Relaxed structures: SnSi5C6

One point defect at a time was put into SnSi5C6: Si vacancy (site 5 of 5); C interstitial. The perfect cell has 36 atoms. Its lattice was held, and the atoms relaxed.

A neutral Si vacancy (site 5 of 5) in SnSi5C6 (P3m1), 36-atom cell, spin-polarized, relaxed in PBE (GPAW):
{"group": "P31m", "cell": {"a": 5.511, "c": 15.698}, "sites": [["C", "1a", 0, 0, 0.3842], ["C", "1a", 0, 0, 0.8542], ["C", "2b", "1/3", "2/3", 0.3837], ["C", "2b", "1/3", "2/3", 0.8647], ["C", "3c", 0, 0.334, 0.7049], ["C", "3c", 0, 0.3918, 0.0308], ["C", "3c", 0, 0.6666, 0.5449], ["C", "3c", 0, 0.6681, 0.2266], ["Si", "1a", 0, 0, 0.5059], ["Si", "2b", "1/3", "2/3", 0.5056], ["Si", "2b", "1/3", "2/3", 0.9847], ["Si", "3c", 0, 0.3336, 0.8275], ["Si", "3c", 0, 0.6673, 0.3451], ["Si", "3c", 0, 0.6674, 0.6664], ["Sn", "3c", 0, 0.3338, 0.1637]]}
